Ba3ZnP2S (P4/mmm)

The starting structure is that of Ba3ZnN2O (P4/mmm), with O replaced by S and N replaced by P.

PBE: plane-wave DFT (GPAW), gave the structure
PBE0: hybrid DFT (VASP), at the PBE geometry
PET-MAD-S 1.6: machine-learned potential, relaxed for itself
r2SCAN: meta-GGA DFT (GPAW), at the PBE geometry

Computing times, on virtual CPUs of a shared server
Method | k-points | One run
PBE (GPAW) | 6×6×3 | 3.8 min on 2 CPUs
r2SCAN (GPAW) | 6×6×3 | 9.9 min on 2 CPUs
PBE0 (VASP) | 3×3×2 | not given
PET-MAD-S 1.6 | n/a | under 1 s on 1 CPU
One run is the wall time to compute the 7-atom cell from scratch, at fixed geometry with those k-points, plus any analysis of its bands, orbitals and charges, which differs between methods.

The PBE0 k-mesh misses a band edge, which was reached by a step of 0.28 eV along the PBE bands. The formation energy's elemental references include orthorhombic P and the S8 molecule.

data_Ba3ZnP2S
_symmetry_space_group_name_H-M 'P4/mmm'
_symmetry_Int_Tables_number 123
_cell_length_a 4.664
_cell_length_b 4.664
_cell_length_c 10.925
_cell_angle_alpha 90
_cell_angle_beta 90
_cell_angle_gamma 90
loop_
_atom_site_label
_atom_site_fract_x
_atom_site_fract_y
_atom_site_fract_z
P1 0.5 0.5 0.2032
S1 0 0 0.5
Zn1 0.5 0.5 0
Ba1 0 0 0.2151
Ba2 0.5 0.5 0.5

Property | Method and value
Band gap (eV) | PBE gives 0.36, PBE0 gives 1.64, r2SCAN gives 0.57
Formation energy (eV/atom) | PBE gives −1.225, PET-MAD-S 1.6 gives −1.465
Volume per atom (Å³) | PBE gives 33.96, PET-MAD-S 1.6 gives 33.38
Bulk modulus (GPa) | PET-MAD-S 1.6 gives 38
Harmonic-mean electron mass (m_e) | PBE gives 0.433, r2SCAN gives 0.436
Harmonic-mean hole mass (m_e) | PBE gives 0.36, r2SCAN gives 0.39

In PBE the gap is indirect; the valence edge is mainly P p.

At 0 K, PBE finds almost no stiffness against one strain, though PBE in the program Quantum ESPRESSO finds no imaginary vibration at the zone centre.